Orthorhombic Ag4Al from first principles

This crystal was built from Mg4Al (Immm) by replacing Mg by Ag.

The geometry is from r2SCAN (VASP, 450 eV cutoff) under symmetry constraints. Values from PBEsol (VASP) follow a separate relaxation.

Computing times, on virtual CPUs of a shared Intel Xeon server
Method | k-points | One run
r2SCAN (VASP) | 12×12×12 | 2.9 min on 2 CPUs
PBEsol (VASP) | 12×12×12 | 2.4 min on 1 CPU
SCAN (VASP) | 12×12×12 | 6.5 min on 2 CPUs
HSE06 (VASP) | 10×10×10 | 42 min on 16 CPUs
HSE12s (VASP) | 10×10×10 | 49 min on 16 CPUs
One run is the wall time to compute the 5-atom cell from scratch, at fixed geometry with those k-points, plus any analysis of its bands, orbitals and charges, which differs between methods. HSE06 (VASP) takes its exact exchange from every second k-point along each axis. HSE12s (VASP) takes its exact exchange from every second k-point along each axis.

The thermal expansion is from quasi-harmonic theory to first order, for the perfect crystal. Against 74 measured crystals, r2SCAN's mean coefficient was typically 10% off, and one time in ten 30% or more. PBEsol's was no worse, at 9% and 21%. The phonons were computed in supercells, with k-meshes of their own and a smearing of 0.3 eV. The learned potential's expansion is only a rough guide: typically 10% off PBEsol's, and at times a third or more. A metal's electrons add a small part, which the learned potential leaves out. The heat capacity is that of harmonic phonons and any free electrons at the static lattice, with the work of expansion. Against 65 measured crystals, the heat capacity in r2SCAN or PBEsol was typically 1.5% off, and one time in ten 5% or more.

The crystal is orthorhombic (Immm). Its primitive cell in extended XYZ format, in Å:
5
Lattice="-2.9124 0 0 0 3.9491 0 1.4562 -1.9746 -7.3076" pbc="T T T"
Ag -1.456 1.975 -4.402
Ag 0 0 -2.906
Ag -1.456 1.975 -1.401
Ag 0 0 -5.907
Al 0 0 0

Method | Formation energy (eV/atom) | Volume per atom (Å³) | Mean linear thermal expansion coefficient at 300 K (10⁻⁶/K) | Heat capacity at constant pressure at 300 K (J/(K·mol of atoms))
r2SCAN | −0.019 | 16.81 | 18.8 | 25.3
PBEsol | −0.060 | 16.31 | 17.3 | 25.2

It has no band gap in r2SCAN, and the states at the Fermi level are mainly Ag p and Ag d. It has none in HSE06 or HSE12s either.

At 0 K, r2SCAN finds no imaginary vibration at the zone centre.